Tetragonal AuAgSn from first principles

AuAgSn was built from AuInSn (P4/nmm) by replacing In by Ag.

Our DFT code relaxed the cell in r2SCAN, with our DFT code's soft PAW datasets, plane waves to 500 eV, Gaussian smearing of 0.1 eV. A copy was also relaxed with PBEsol (our DFT code).

Computing times, on virtual CPUs of a shared AMD EPYC server
Method | k-points | One run
r2SCAN (our DFT code) | 9×9×5 | 45 s on 1 CPU
PBEsol (our DFT code) | 9×9×5 | 35 s on 1 CPU
r2SCAN+SOC (our DFT code) | 9×9×5 | 91 s on 1 CPU
MS0 (VASP) | 9×9×5 | not given
HSEsol (our DFT code) | 7×7×4 | 47 s on 4 CPUs
HSE06 (our DFT code) | 7×7×4 | 47 s on 4 CPUs
One run is the wall time to compute the 6-atom cell from scratch, at fixed geometry with those k-points, plus any analysis of its bands, orbitals and charges, which differs between methods.

The plasma energy is the unscreened one, from the bands' slopes on the Fermi surface, which was sampled on a fine grid of its own, and not on the k-mesh. It is not the plasmon's energy, which is shifted by transitions between bands. Among metals that have been measured, Drude fits to optical data mostly come within 10% of such values for simple and noble metals. They are up to about 40% lower for transition metals and their compounds, and lower still for strongly correlated ones. The mean over directions is a root mean square. Spin-orbit coupling can matter with Au: in tests on metals with 5d elements, it lowered the plasma energy by 5% typically and 17% at most. The resistivity is only the part that phonons cause in a perfect, ordered crystal, by the Boltzmann equation with harmonic phonons and no thermal expansion. In tests, half of 74 compounds measured 1.1 to 2 times r2SCAN's value, or 1.2 to 2.1 times PBEsol's, in part from their defects. A quarter measured more, carbides often several times as much, and a few about a third less than was computed. Spin-orbit coupling is left out, and can matter with Au: in tests with Ta, W, Re, Ir and Pt, leaving it out put the resistivity 4 to 36% low. The mean over directions is the inverse of the mean conductivity, and is near a polycrystal's value.

Property | Method and value
Formation energy (eV/atom) | r2SCAN gives −0.067, PBEsol gives −0.128
Volume per atom (Å³) | r2SCAN gives 20.34, PBEsol gives 19.77
Resistivity from phonons at 300 K (mean over directions), in μΩ cm | r2SCAN gives 11.4, PBEsol gives 10.4
Drude plasma energy (mean over directions), in eV | r2SCAN gives 7.63, PBEsol gives 7.54

It has no band gap in r2SCAN. It has none in HSEsol or HSE06 either.

At 0 K, r2SCAN finds no imaginary vibration in a supercell of 108 atoms.

The crystal is tetragonal, P4/nmm (No. 129, origin choice 1), with a = 4.155 Å, c = 7.069 Å. Its sites are Ag 2a (0, 0, 0); Sn 2c (0, 1/2, 0.323); Au 2c (1/2, 0, 0.288).